Relaxed structures: CrNi4

In CrNi4, a fraction x of the Cr atoms was replaced by Mo. Every composition used one cell of 10 atoms with 2 of these sites, and the atoms and the lattice relaxed.

CrNi4 (I4/m), relaxed in optB88-vdW (VASP):
{"group": "I4/m", "cell": {"a": 5.574, "c": 3.474}, "sites": [["Cr", "2a", 0, 0, 0], ["Ni", "8h", 0.1011, 0.2969, 0.5]]}

CrNi4 (I4/m), relaxed in MS-B86bl (VASP):
{"group": "I4/m", "cell": {"a": 5.503, "c": 3.455}, "sites": [["Cr", "2a", 0, 0, 0], ["Ni", "8h", 0.101, 0.2971, 0.5]]}

CrMoNi8 (P4/m), relaxed in optB88-vdW (VASP):
{"group": "P4/m", "cell": {"a": 5.648, "c": 3.518}, "sites": [["Cr", "1d", 0.5, 0.5, 0.5], ["Mo", "1a", 0, 0, 0], ["Ni", "4j", 0.2055, 0.4028, 0], ["Ni", "4k", 0.1044, 0.6967, 0.5]]}

CrMoNi8 (P4/m), relaxed in MS-B86bl (VASP):
{"group": "P4/m", "cell": {"a": 5.585, "c": 3.491}, "sites": [["Cr", "1d", 0.5, 0.5, 0.5], ["Mo", "1a", 0, 0, 0], ["Ni", "4j", 0.205, 0.404, 0], ["Ni", "4k", 0.1047, 0.696, 0.5]]}

MoNi4 (I4/m), relaxed in optB88-vdW (VASP):
{"group": "I4/m", "cell": {"a": 5.722, "c": 3.554}, "sites": [["Mo", "2a", 0, 0, 0], ["Ni", "8h", 0.0997, 0.3008, 0.5]]}
